Relaxed structures from a DFT study of Fe on Ge's site in GeSi (F-43m)

They can include metastable forms and reference structures, such as a clean host or a free molecule. Learned potentials proposed many of the starting structures, and made any amorphous part.

A periodic cell (FeGe26Si27, charge -2), relaxed in r2SCAN:
54
Lattice="-8.3202 0 8.3202 0 8.3202 8.3202 -8.3202 8.3202 0" pbc="T T T"
Ge -2.719 0.005 2.721
Ge -2.748 5.486 2.755
Ge -5.481 8.289 2.84
Ge -8.261 11.027 2.768
Si -4.157 4.137 4.162
Si -6.917 6.901 4.173
Si -9.702 9.71 4.166
Ge -8.312 8.301 5.549
Ge -2.833 8.294 5.486
Ge -5.6 0.005 5.6
Ge -5.564 5.486 5.573
Ge -11.078 11.092 5.564
Si -6.948 4.073 6.947
Si -9.7 6.913 6.939
Si -4.164 6.903 6.923
Si -12.478 9.708 6.94
Si -6.935 9.708 6.94
Si -9.708 12.516 6.932
Fe -8.331 0.287 8.312
Ge -8.319 5.495 8.321
Ge -11.092 8.3 8.328
Ge -5.545 8.3 8.315
Ge -8.318 11.112 8.323
Ge -13.881 11.023 8.378
Ge -11.019 13.947 8.356
Si -9.467 15.501 9.491
Si -9.691 4.073 9.695
Si -12.468 6.902 9.723
Si -6.938 6.913 9.703
Si -15.251 9.452 9.726
Si -9.702 9.708 9.705
Si -4.161 9.71 9.701
Si -12.464 12.503 9.693
Si -6.93 12.522 9.71
Ge -8.356 13.947 11.028
Ge -8.326 8.3 11.096
Ge -11.091 11.104 11.09
Ge -5.559 11.095 11.078
Ge -13.853 13.864 11.109
Si -9.717 6.903 12.476
Si -12.478 9.725 12.482
Si -6.937 9.713 12.476
Si -15.266 12.504 12.502
Si -9.698 12.515 12.453
Si -12.482 15.295 12.478
Ge -8.381 11.047 13.857
Ge -13.867 11.104 13.872
Ge -16.604 13.945 13.939
Ge -11.11 13.87 13.85
Si -9.727 9.519 15.218
Si -12.503 12.513 15.265
Si -15.475 15.501 15.489
Ge -11.094 11.043 16.58
Ge -13.934 13.949 16.605

A periodic cell (FeGe26Si27, charge -2, atomic moments summing to 1.7 μB), relaxed in r2SCAN:
54
Lattice="-8.3202 0 8.3202 0 8.3202 8.3202 -8.3202 8.3202 0" pbc="T T T"
Si -6.925 6.935 4.13
Si -9.697 9.715 4.139
Si -4.16 4.165 4.16
Ge -5.548 5.556 5.547
Ge -8.316 8.311 5.532
Ge -11.104 11.07 5.539
Ge -8.308 13.872 5.577
Si -6.927 4.15 6.928
Si -9.707 6.934 6.933
Si -4.128 6.935 6.923
Si -12.504 9.712 6.944
Si -6.926 9.702 6.929
Si -9.72 12.467 6.921
Fe -8.316 0.039 8.322
Ge -8.319 5.534 8.322
Ge -11.109 8.31 8.325
Ge -5.529 8.31 8.317
Ge -8.321 11.085 8.32
Ge -11.057 13.877 8.335
Ge -5.583 13.876 8.302
Ge -13.876 11.091 8.357
Si -9.533 15.301 9.543
Si -15.341 9.641 9.631
Si -9.713 4.15 9.712
Si -12.513 6.936 9.715
Si -6.93 6.935 9.709
Si -9.712 9.702 9.713
Si -4.135 9.712 9.699
Si -12.472 12.494 9.704
Si -6.923 12.47 9.718
Ge -11.023 16.62 11.028
Ge -11.095 5.557 11.09
Ge -8.323 8.311 11.111
Ge -13.895 8.371 11.068
Ge -16.605 11.096 11.088
Ge -11.101 11.094 11.104
Ge -5.539 11.073 11.099
Ge -13.853 13.873 11.107
Ge -8.337 13.873 11.063
Si -9.717 6.934 12.509
Si -12.479 9.686 12.481
Si -6.94 9.715 12.502
Si -15.255 12.494 12.489
Si -9.701 12.493 12.477
Si -12.478 15.295 12.482
Ge -11.066 8.371 13.892
Ge -13.856 11.094 13.86
Ge -8.355 11.091 13.876
Ge -11.106 13.871 13.857
Ge -13.934 16.62 13.935
Si -9.617 9.637 15.333
Si -12.484 12.492 15.261
Si -15.426 15.299 15.416
Ge -11.081 11.086 16.603

A periodic cell (FeGe26Si27, charge -4), relaxed in r2SCAN:
54
Lattice="-8.3202 0 8.3202 0 8.3202 8.3202 -8.3202 8.3202 0" pbc="T T T"
Ge -2.771 5.516 2.751
Si -6.933 6.898 4.113
Si -9.703 9.703 4.123
Si -4.17 4.136 4.152
Ge -8.322 8.29 5.519
Ge -11.105 11.049 5.539
Ge -5.568 5.517 5.553
Ge -8.285 13.9 5.627
Si -6.944 4.088 6.929
Si -9.717 6.907 6.925
Si -4.13 6.899 6.917
Si -12.522 9.701 6.94
Si -6.931 9.69 6.915
Si -9.732 12.477 6.912
Fe -8.334 0.233 8.308
Ge -8.327 5.497 8.314
Ge -11.123 8.289 8.319
Ge -5.536 8.29 8.307
Ge -8.331 11.076 8.311
Ge -5.647 13.904 8.26
Ge -13.875 11.064 8.394
Ge -11.01 13.905 8.361
Si -9.402 15.405 9.401
Si -15.335 9.571 9.64
Si -9.712 4.088 9.697
Si -12.53 6.898 9.706
Si -6.939 6.909 9.704
Si -9.728 9.69 9.71
Si -4.134 9.698 9.687
Si -12.467 12.511 9.69
Si -6.931 12.479 9.708
Ge -8.376 13.9 10.999
Ge -10.988 16.588 10.978
Ge -13.893 8.343 11.07
Ge -8.336 8.292 11.106
Ge -16.569 11.067 11.092
Ge -11.119 11.086 11.101
Ge -5.556 11.051 11.082
Ge -13.847 13.859 11.116
Si -9.727 6.897 12.51
Si -12.493 9.669 12.468
Si -6.952 9.701 12.504
Si -15.269 12.509 12.496
Si -9.707 12.502 12.451
Si -12.488 15.333 12.475
Ge -13.86 11.085 13.844
Ge -11.128 13.856 13.832
Ge -11.097 8.341 13.864
Ge -8.406 11.064 13.858
Ge -13.986 16.588 13.971
Si -9.653 9.576 15.296
Si -12.51 12.505 15.256
Si -15.572 15.406 15.55
Ge -11.099 11.062 16.553

A periodic cell (FeGe26Si27, charge -3, atomic moments summing to 0.9 μB), relaxed in r2SCAN:
54
Lattice="-8.3202 0 8.3202 0 8.3202 8.3202 -8.3202 8.3202 0" pbc="T T T"
Ge -2.757 5.514 2.758
Si -6.92 6.911 4.145
Si -9.697 9.717 4.145
Si -4.159 4.144 4.161
Ge -8.312 8.306 5.536
Ge -5.56 5.514 5.565
Ge -11.088 11.076 5.556
Si -6.938 4.096 6.941
Si -9.705 6.921 6.935
Si -4.142 6.911 6.926
Si -12.499 9.715 6.945
Si -6.927 9.708 6.931
Si -9.715 12.5 6.925
Fe -8.329 0.27 8.312
Ge -8.319 5.508 8.321
Ge -11.104 8.306 8.327
Ge -5.534 8.305 8.316
Ge -8.319 11.101 8.321
Ge -13.866 11.065 8.393
Ge -11.011 13.931 8.363
Si -9.421 15.448 9.438
Si -9.698 4.096 9.702
Si -12.496 6.911 9.718
Si -6.933 6.921 9.708
Si -15.284 9.553 9.691
Si -9.71 9.707 9.712
Si -4.139 9.714 9.698
Si -12.458 12.521 9.697
Si -6.924 12.503 9.716
Ge -8.361 13.929 11.018
Ge -10.998 16.622 11.005
Ge -13.848 8.33 11.113
Ge -8.324 8.306 11.106
Ge -16.569 11.068 11.101
Ge -11.1 11.106 11.102
Ge -5.552 11.077 11.086
Ge -13.841 13.879 11.12
Si -9.717 6.911 12.496
Si -12.481 9.701 12.48
Si -6.941 9.716 12.499
Si -15.263 12.522 12.505
Si -9.697 12.522 12.455
Si -12.479 15.336 12.482
Ge -11.116 8.329 13.843
Ge -11.117 13.878 13.843
Ge -13.858 11.107 13.861
Ge -8.388 11.075 13.858
Ge -16.6 13.929 13.946
Ge -13.959 16.622 13.961
Si -9.692 9.58 15.256
Si -12.503 12.523 15.265
Si -15.532 15.447 15.532
Ge -11.097 11.071 16.57
Ge -13.946 13.932 16.597

A periodic cell (FeGe26Si27, charge -1, atomic moments summing to 0.9 μB), relaxed in r2SCAN:
54
Lattice="-8.3202 0 8.3202 0 8.3202 8.3202 -8.3202 8.3202 0" pbc="T T T"
Ge -8.305 11.044 2.749
Ge -2.771 5.517 2.756
Ge -5.531 8.315 2.791
Si -4.168 4.149 4.153
Si -6.93 6.919 4.156
Si -9.711 9.707 4.159
Ge -2.774 2.774 5.547
Ge -8.327 8.3 5.541
Ge -5.558 11.089 5.54
Ge -5.564 5.517 5.551
Si -6.949 4.112 6.927
Si -9.713 6.914 6.929
Si -4.167 6.923 6.914
Si -12.482 9.706 6.93
Si -6.944 9.7 6.929
Si -9.712 12.493 6.929
Fe -8.338 0.071 8.308
Ge -8.329 5.51 8.313
Ge -2.746 5.585 8.323
Ge -11.101 8.301 8.316
Ge -5.554 8.301 8.31
Ge -13.897 11.04 8.334
Ge -8.326 11.093 8.316
Si -9.583 15.378 9.592
Si -9.714 4.111 9.692
Si -12.487 6.919 9.711
Si -6.945 6.916 9.696
Si -15.304 9.525 9.668
Si -9.713 9.699 9.698
Si -4.171 9.709 9.692
Si -12.484 12.475 9.691
Si -6.941 12.499 9.699
Ge -8.331 8.3 11.088
Ge -2.759 8.33 11.063
Ge -11.101 11.088 11.084
Ge -5.562 11.094 11.077
Ge -13.872 13.85 11.09
Ge -8.343 13.9 11.06
Si -9.728 6.921 12.474
Si -12.491 9.71 12.471
Si -6.948 9.711 12.468
Si -15.27 12.477 12.48
Si -9.711 12.483 12.46
Si -12.491 15.253 12.472
Ge -11.126 8.322 13.835
Ge -8.317 5.583 13.893
Ge -5.58 8.331 13.883
Ge -8.363 11.057 13.863
Ge -11.109 13.853 13.853
Si -9.684 9.564 15.264
Si -12.5 12.482 15.252
Si -15.379 15.382 15.374
Ge -11.092 11.052 16.597
Ge -13.905 13.904 16.618

A periodic cell (FeGe26Si27, charge -1, atomic moments summing to 2.6 μB), relaxed in r2SCAN:
54
Lattice="-8.3202 0 8.3202 0 8.3202 8.3202 -8.3202 8.3202 0" pbc="T T T"
Ge -5.532 2.752 2.781
Si -6.921 6.946 4.142
Si -9.7 9.711 4.148
Si -4.161 4.168 4.158
Ge -2.793 2.75 5.536
Ge -11.09 5.547 5.545
Ge -5.542 5.562 5.546
Ge -8.315 8.318 5.54
Ge -8.334 2.781 5.552
Ge -0.019 5.548 5.563
Si -6.925 4.163 6.931
Si -9.705 6.941 6.935
Si -4.134 6.942 6.926
Si -12.504 9.709 6.946
Si -6.928 9.705 6.935
Si -9.726 12.456 6.921
Fe -8.309 0.024 8.333
Ge -8.319 5.544 8.321
Ge -11.105 8.316 8.323
Ge -5.532 8.314 8.318
Ge -13.88 11.095 8.347
Ge -8.32 11.091 8.32
Ge -11.081 13.86 8.322
Ge -5.561 13.862 8.308
Si -9.594 15.253 9.591
Si -9.717 4.163 9.707
Si -12.508 6.944 9.708
Si -6.932 6.939 9.707
Si -15.319 9.669 9.676
Si -9.708 9.705 9.707
Si -4.137 9.71 9.696
Si -12.482 12.484 9.712
Si -6.915 12.463 9.715
Ge -11.043 16.632 11.046
Ge -8.31 2.79 11.096
Ge -11.104 5.562 11.088
Ge -8.322 8.316 11.102
Ge -13.878 8.367 11.082
Ge -11.093 11.095 11.098
Ge -13.863 13.873 11.102
Ge -8.309 13.869 11.075
Si -9.723 6.944 12.493
Si -12.477 9.704 12.482
Si -6.939 9.712 12.494
Si -15.255 12.493 12.491
Si -9.699 12.489 12.474
Si -12.477 15.264 12.485
Ge -11.078 8.367 13.88
Ge -13.864 11.095 13.865
Ge -13.919 16.63 13.918
Si -9.631 9.653 15.299
Si -12.473 12.481 15.253
Si -15.377 15.253 15.367
Ge -11.075 11.087 16.612

A periodic cell (FeGe63Si64, charge -2, atomic moments summing to 1.7 μB), relaxed in r2SCAN:
128
Lattice="-11.0936 0 11.0936 0 11.0936 11.0936 -11.0936 11.0936 0" pbc="T T T"
Si -9.702 9.712 4.128
Si -12.469 12.488 4.128
Si -4.157 4.163 4.157
Si -6.936 6.937 4.157
Ge -5.547 5.549 5.546
Ge -8.327 8.332 5.537
Ge -11.09 11.093 5.524
Ge -13.86 13.856 5.533
Si -6.937 4.163 6.936
Si -9.705 6.937 6.928
Si -4.158 6.937 6.934
Si -12.477 9.716 6.922
Si -6.926 9.709 6.926
Si -15.258 12.486 6.931
Si -9.708 12.479 6.923
Si -12.482 15.251 6.923
Ge -8.327 5.546 8.327
Ge -13.87 5.555 8.317
Ge -11.095 8.323 8.316
Ge -5.536 8.332 8.327
Ge -13.87 11.092 8.317
Ge -8.314 11.097 8.315
Ge -16.657 13.855 8.328
Ge -11.091 13.866 8.316
Ge -13.87 16.627 8.318
Ge -11.08 19.42 8.346
Si -9.707 4.144 9.707
Si -12.476 6.936 9.711
Si -6.928 6.938 9.704
Si -15.265 9.716 9.711
Si -9.703 9.71 9.703
Si -4.126 9.713 9.702
Si -18.062 12.486 9.719
Si -12.482 12.482 9.705
Si -6.922 12.479 9.708
Si -15.264 15.251 9.705
Si -9.708 15.259 9.708
Si -12.491 18.024 9.695
Fe -11.092 0.049 11.093
Ge -11.093 5.537 11.094
Ge -13.872 8.323 11.092
Ge -8.315 8.324 11.095
Ge -16.664 11.093 11.097
Ge -11.093 11.092 11.093
Ge -5.523 11.093 11.09
Ge -19.435 13.859 11.133
Ge -13.871 13.866 11.096
Ge -8.316 13.866 11.091
Ge -16.636 16.646 11.1
Ge -11.094 16.649 11.093
Ge -13.832 19.427 11.108
Ge -8.354 19.426 11.076
Si -12.31 20.841 12.322
Si -20.879 12.417 12.415
Si -12.48 4.144 12.479
Si -15.26 6.937 12.482
Si -9.709 6.936 12.477
Si -18.063 9.714 12.483
Si -12.484 9.71 12.483
Si -6.922 9.716 12.476
Si -15.265 12.479 12.479
Si -9.705 12.482 12.482
Si -4.125 12.486 12.469
Si -18.031 15.262 12.473
Si -12.479 15.259 12.478
Si -6.923 15.251 12.481
Si -15.243 18.04 12.469
Si -9.697 18.026 12.49
Ge -19.436 11.14 13.847
Ge -11.108 19.422 13.84
Ge -13.781 22.166 13.784
Ge -13.861 5.546 13.859
Ge -8.314 5.557 13.872
Ge -16.653 8.333 13.858
Ge -11.091 8.323 13.871
Ge -13.872 11.096 13.872
Ge -8.317 11.092 13.869
Ge -22.149 13.866 13.853
Ge -16.649 13.871 13.869
Ge -11.096 13.866 13.87
Ge -5.531 13.856 13.859
Ge -13.867 16.647 13.868
Ge -8.319 16.629 13.867
Ge -16.626 19.421 13.866
Si -18.031 12.472 15.249
Si -12.47 18.037 15.246
Si -15.22 20.825 15.22
Si -12.483 6.937 15.258
Si -15.263 9.709 15.259
Si -9.711 9.716 15.264
Si -12.479 12.479 15.264
Si -6.93 12.486 15.256
Si -20.806 15.265 15.252
Si -15.252 15.254 15.252
Si -9.706 15.252 15.262
Si -18.022 18.043 15.257
Ge -13.861 8.332 16.648
Ge -16.64 11.112 16.64
Ge -19.411 13.871 16.632
Ge -13.868 13.871 16.65
Ge -22.18 16.646 16.644
Ge -16.64 16.644 16.641
Ge -11.101 16.646 16.636
Ge -13.866 19.419 16.628
Ge -16.64 22.183 16.64
Ge -11.097 11.093 16.663
Ge -8.327 13.857 16.654
Ge -19.414 19.42 16.652
Si -15.249 12.47 18.031
Si -18.028 15.254 18.029
Si -12.473 15.263 18.029
Si -20.81 18.037 18.033
Si -15.256 18.041 18.025
Si -12.486 9.711 18.057
Si -9.717 12.487 18.058
Si -18.061 20.825 18.06
Ge -13.845 11.139 19.433
Ge -16.63 13.871 19.412
Ge -11.13 13.864 19.428
Ge -19.412 16.647 19.413
Ge -16.653 19.42 19.414
Ge -19.499 22.165 19.497
Si -15.248 15.261 20.808
Si -18.037 18.039 20.811
Si -12.402 12.415 20.867
Si -20.97 20.839 20.957
Ge -13.845 13.858 22.148
Ge -16.645 16.646 22.179

A periodic cell (FeGe63Si64, charge -1, atomic moments summing to 1 μB), relaxed in r2SCAN:
128
Lattice="-11.0936 0 11.0936 0 11.0936 11.0936 -11.0936 11.0936 0" pbc="T T T"
Ge -2.734 0.008 2.733
Ge -11.103 8.366 2.739
Ge -11.071 13.819 2.746
Ge -2.764 5.524 2.761
Si -4.16 4.157 4.158
Si -6.935 6.934 4.159
Si -9.696 9.704 4.159
Si -12.479 12.486 4.157
Ge -5.549 0.005 5.546
Ge -5.548 5.545 5.546
Ge -11.089 11.092 5.541
Ge -13.865 13.867 5.549
Ge -8.322 8.315 5.554
Si -6.935 4.157 6.934
Si -9.709 6.924 6.937
Si -4.161 6.935 6.933
Si -12.477 9.709 6.929
Si -6.933 9.709 6.932
Si -15.253 12.48 6.935
Si -9.71 12.484 6.932
Si -12.481 15.261 6.934
Ge -8.332 5.525 8.329
Ge -2.769 5.554 8.324
Ge -11.096 8.316 8.32
Ge -5.552 8.316 8.322
Ge -13.867 11.088 8.321
Ge -8.323 11.093 8.32
Ge -16.639 13.866 8.323
Ge -11.094 13.871 8.322
Ge -8.362 0.009 8.359
Si -9.718 4.12 9.71
Si -12.477 6.926 9.71
Si -6.941 6.925 9.705
Si -15.258 9.709 9.71
Si -9.709 9.704 9.707
Si -4.156 9.709 9.695
Si -18.032 12.485 9.709
Si -12.482 12.483 9.705
Si -6.935 12.483 9.707
Si -15.254 15.26 9.706
Si -9.71 15.268 9.707
Si -12.483 18.049 9.704
Fe -11.102 0.098 11.087
Ge -11.096 5.521 11.091
Ge -5.544 5.552 11.097
Ge -13.867 8.315 11.091
Ge -8.323 8.315 11.095
Ge -19.454 8.37 11.084
Ge -2.728 8.377 11.101
Ge -16.647 11.092 11.098
Ge -11.095 11.093 11.092
Ge -5.541 11.093 11.088
Ge -19.449 13.813 11.116
Ge -13.865 13.872 11.094
Ge -8.324 13.873 11.091
Ge -11.095 16.659 11.093
Si -12.345 20.933 12.366
Si -12.476 4.119 12.47
Si -15.25 6.924 12.479
Si -9.713 6.923 12.473
Si -18.031 9.705 12.49
Si -12.481 9.704 12.478
Si -6.932 9.71 12.474
Si -20.831 12.319 12.46
Si -15.256 12.484 12.477
Si -9.708 12.484 12.479
Si -4.154 12.487 12.473
Si -18.041 15.241 12.473
Si -12.481 15.268 12.477
Si -6.934 15.26 12.479
Si -9.706 18.049 12.482
Si -15.236 18.057 12.47
Ge -16.635 8.316 13.864
Ge -11.092 8.315 13.863
Ge -5.544 8.325 13.866
Ge -19.381 11.101 13.901
Ge -13.867 11.094 13.864
Ge -8.323 11.089 13.863
Ge -16.642 13.871 13.866
Ge -11.096 13.873 13.863
Ge -5.548 13.865 13.861
Ge -19.415 16.635 13.865
Ge -8.326 16.646 13.861
Ge -13.866 16.659 13.864
Si -12.482 6.925 15.246
Si -6.937 12.481 15.249
Si -20.807 15.244 15.243
Si -15.252 15.265 15.248
Si -12.472 18.053 15.237
Si -15.238 20.811 15.233
Si -15.255 9.709 15.254
Si -9.713 9.71 15.255
Si -18.013 12.485 15.268
Si -12.48 12.483 15.251
Si -9.708 15.26 15.252
Si -18.03 18.03 15.251
Ge -11.09 5.552 16.644
Ge -13.866 8.316 16.634
Ge -8.322 8.325 16.643
Ge -16.643 11.099 16.638
Ge -11.099 11.093 16.645
Ge -19.414 13.871 16.64
Ge -13.871 13.871 16.635
Ge -8.324 13.866 16.638
Ge -16.642 16.646 16.639
Ge -11.102 16.646 16.633
Ge -13.87 19.419 16.634
Si -12.493 9.709 18.029
Si -15.272 12.486 18.008
Si -9.713 12.488 18.031
Si -18.032 15.265 18.029
Si -12.48 15.25 18.027
Si -15.255 18.032 18.026
Si -20.812 18.055 18.043
Si -18.048 20.812 18.043
Ge -13.903 11.106 19.377
Ge -11.128 13.831 19.427
Ge -16.644 13.871 19.411
Ge -13.87 16.637 19.411
Ge -19.418 16.659 19.414
Ge -16.648 19.419 19.412
Ge -11.087 8.373 19.454
Si -12.461 12.348 20.809
Si -15.25 15.248 20.801
Si -18.046 18.055 20.808
Si -20.923 20.934 20.929
Ge -13.846 13.826 22.153
Ge -16.648 16.646 22.179

A periodic cell (FeGe63Si64, charge -2, atomic moments summing to 1.8 μB), relaxed in r2SCAN:
128
Lattice="-11.0936 0 11.0936 0 11.0936 11.0936 -11.0936 11.0936 0" pbc="T T T"
Si -9.701 9.711 4.147
Si -12.482 12.489 4.145
Si -4.16 4.16 4.161
Si -6.935 6.934 4.16
Ge -5.55 5.546 5.549
Ge -8.326 8.325 5.546
Ge -11.095 11.1 5.534
Ge -13.866 13.863 5.547
Si -6.939 4.156 6.937
Si -9.705 6.929 6.935
Si -4.16 6.934 6.934
Si -12.478 9.712 6.928
Si -6.931 9.705 6.934
Si -15.263 12.484 6.934
Si -9.707 12.482 6.927
Si -12.485 15.259 6.932
Ge -8.331 5.536 8.331
Ge -11.096 8.322 8.319
Ge -5.542 8.325 8.328
Ge -13.872 11.095 8.319
Ge -8.317 11.1 8.319
Ge -16.66 13.856 8.334
Ge -11.093 13.872 8.318
Ge -13.863 16.649 8.33
Si -9.714 4.137 9.714
Si -12.482 6.93 9.707
Si -6.933 6.929 9.705
Si -15.263 9.709 9.709
Si -9.705 9.708 9.706
Si -4.142 9.712 9.702
Si -18.065 12.471 9.711
Si -12.484 12.484 9.705
Si -6.925 12.482 9.707
Si -15.262 15.254 9.704
Si -9.706 15.26 9.707
Si -12.473 18.05 9.701
Fe -11.058 0.019 11.057
Ge -11.096 5.541 11.096
Ge -13.873 8.321 11.093
Ge -8.318 8.322 11.096
Ge -16.66 11.096 11.095
Ge -11.095 11.098 11.095
Ge -5.531 11.1 11.095
Ge -19.463 13.827 11.128
Ge -13.873 13.87 11.096
Ge -8.316 13.872 11.093
Ge -16.637 16.647 11.102
Ge -11.092 16.654 11.092
Ge -13.814 19.471 11.109
Si -20.923 12.392 12.433
Si -12.361 20.951 12.371
Si -12.482 4.145 12.482
Si -15.26 6.933 12.485
Si -9.707 6.93 12.481
Si -18.056 9.709 12.478
Si -12.483 9.706 12.483
Si -6.925 9.712 12.478
Si -15.264 12.48 12.479
Si -9.703 12.484 12.482
Si -4.139 12.489 12.48
Si -18.038 15.243 12.467
Si -12.477 15.259 12.477
Si -6.93 15.258 12.485
Si -9.701 18.048 12.475
Si -15.227 18.054 12.459
Ge -19.439 11.127 13.849
Ge -11.106 19.466 13.82
Ge -13.834 22.171 13.836
Ge -13.863 5.545 13.863
Ge -16.652 8.331 13.861
Ge -11.094 8.32 13.871
Ge -13.871 11.099 13.87
Ge -8.318 11.095 13.871
Ge -22.162 13.863 13.86
Ge -16.645 13.876 13.869
Ge -11.095 13.87 13.87
Ge -5.543 13.861 13.864
Ge -19.409 16.637 13.868
Ge -8.328 16.648 13.862
Ge -13.862 16.659 13.861
Ge -16.623 19.422 13.862
Si -18.031 12.476 15.248
Si -15.249 15.266 15.247
Si -18.021 18.035 15.244
Si -12.461 18.052 15.23
Si -15.238 20.822 15.239
Si -12.485 6.932 15.259
Si -15.258 9.705 15.256
Si -9.707 9.708 15.261
Si -12.48 12.48 15.261
Si -6.932 12.483 15.261
Si -20.809 15.258 15.254
Si -9.704 15.254 15.259
Ge -13.862 8.33 16.649
Ge -16.641 11.101 16.641
Ge -19.411 13.875 16.636
Ge -13.87 13.877 16.642
Ge -22.181 16.642 16.641
Ge -16.64 16.648 16.639
Ge -11.1 16.647 16.637
Ge -19.408 19.412 16.643
Ge -13.863 19.422 16.625
Ge -16.635 22.179 16.635
Ge -11.095 11.095 16.655
Ge -8.333 13.855 16.654
Si -15.248 12.477 18.029
Si -12.469 15.246 18.036
Si -18.028 15.258 18.028
Si -20.808 18.029 18.025
Si -15.247 18.036 18.021
Si -18.027 20.812 18.026
Si -12.478 9.708 18.051
Si -9.711 12.473 18.059
Ge -13.846 11.127 19.435
Ge -16.634 13.875 19.411
Ge -19.412 16.65 19.412
Ge -13.87 16.639 19.408
Ge -22.151 19.426 19.422
Ge -16.645 19.414 19.409
Ge -19.437 22.143 19.433
Ge -11.127 13.831 19.456
Si -15.253 15.258 20.809
Si -18.027 18.03 20.81
Si -12.426 12.393 20.913
Si -20.881 20.854 20.873
Ge -13.854 13.861 22.158
Ge -16.641 16.643 22.181
Ge -19.429 19.429 22.15

A periodic cell (FeGe63Si64), relaxed in r2SCAN:
128
Lattice="-11.0936 0 11.0936 0 11.0936 11.0936 -11.0936 11.0936 0" pbc="T T T"
Ge -2.751 2.752 0.002
Ge -5.547 5.549 0.002
Ge -8.344 8.344 0.003
Ge -2.749 0.001 2.749
Ge -5.546 2.774 2.774
Ge -0.001 2.751 2.75
Ge -8.32 5.548 2.774
Ge -2.773 5.547 2.773
Ge -11.092 8.344 2.751
Ge -5.546 8.321 2.773
Ge -8.342 11.091 2.752
Si -4.16 4.161 4.16
Si -6.934 6.936 4.159
Si -9.706 9.706 4.157
Si -12.481 12.481 4.156
Ge -5.547 0.001 5.547
Ge -8.319 2.774 5.547
Ge -2.775 2.774 5.546
Ge -11.092 5.548 5.547
Ge -5.547 5.549 5.546
Ge -0.002 5.548 5.547
Ge -13.866 8.322 5.544
Ge -8.321 8.32 5.548
Ge -2.773 8.32 5.546
Ge -11.094 11.095 5.542
Ge -5.547 11.092 5.547
Ge -8.322 13.867 5.544
Si -6.934 4.161 6.933
Si -9.707 6.934 6.935
Si -4.16 6.935 6.934
Si -12.479 9.709 6.931
Si -6.934 9.708 6.934
Si -15.254 12.48 6.933
Si -9.708 12.48 6.932
Si -12.48 15.254 6.933
Ge -8.345 0.002 8.344
Ge -11.091 2.752 8.342
Ge -5.548 2.775 8.319
Ge -13.866 5.547 8.321
Ge -8.32 5.547 8.321
Ge -2.774 5.548 8.32
Ge -16.643 8.322 8.321
Ge -11.095 8.322 8.32
Ge -5.547 8.32 8.321
Ge -0.003 8.344 8.343
Ge -13.867 11.094 8.32
Ge -8.321 11.096 8.321
Ge -2.752 11.091 8.341
Ge -11.093 13.868 8.32
Ge -5.544 13.867 8.322
Ge -8.322 16.644 8.322
Si -9.706 4.157 9.707
Si -12.479 6.934 9.708
Si -6.934 6.934 9.708
Si -15.256 9.709 9.708
Si -9.707 9.707 9.707
Si -4.157 9.706 9.706
Si -18.031 12.482 9.706
Si -12.481 12.482 9.706
Si -6.933 12.48 9.708
Si -15.254 15.254 9.707
Si -9.708 15.256 9.708
Si -12.481 18.031 9.706
Fe -11.093 0.005 11.092
Ge -8.342 2.752 11.093
Ge -11.094 5.544 11.093
Ge -5.547 5.548 11.092
Ge -13.867 8.322 11.092
Ge -8.32 8.322 11.095
Ge -2.751 8.344 11.092
Ge -16.645 11.096 11.093
Ge -11.094 11.096 11.094
Ge -5.543 11.095 11.094
Ge -13.867 13.868 11.094
Ge -8.32 13.869 11.093
Ge -11.094 16.645 11.093
Si -20.885 12.394 12.394
Si -12.391 20.887 12.391
Si -12.48 4.157 12.48
Si -15.252 6.934 12.48
Si -9.708 6.933 12.478
Si -18.029 9.706 12.48
Si -12.48 9.707 12.48
Si -6.931 9.709 12.479
Si -15.255 12.48 12.478
Si -9.706 12.482 12.481
Si -4.156 12.481 12.481
Si -18.037 15.246 12.48
Si -12.479 15.256 12.479
Si -6.933 15.254 12.48
Si -15.244 18.038 12.48
Si -9.707 18.031 12.481
Ge -8.321 5.547 13.866
Ge -11.092 8.322 13.867
Ge -5.544 8.322 13.866
Ge -13.867 11.096 13.866
Ge -8.32 11.094 13.867
Ge -16.643 13.868 13.865
Ge -11.094 13.869 13.867
Ge -13.866 16.644 13.866
Si -18.036 12.482 15.245
Si -20.8 15.246 15.243
Si -12.48 18.038 15.244
Si -15.243 20.802 15.243
Si -12.479 6.934 15.252
Si -15.252 9.708 15.253
Si -9.708 9.71 15.255
Si -12.479 12.48 15.254
Si -6.933 12.48 15.254
Si -15.253 15.254 15.253
Si -9.707 15.254 15.254
Si -18.025 18.026 15.255
Ge -8.321 8.322 16.643
Ge -11.094 11.096 16.644
Ge -13.865 13.867 16.643
Ge -16.64 16.638 16.641
Si -12.481 9.707 18.029
Si -15.245 12.482 18.036
Si -9.706 12.481 18.03
Si -12.48 15.246 18.037
Si -18.027 15.254 18.028
Si -20.8 18.038 18.036
Si -15.255 18.027 18.026
Si -18.037 20.802 18.037
Si -15.243 15.246 20.801
Si -18.036 18.038 20.8
Si -12.394 12.394 20.884
Si -20.889 20.888 20.889
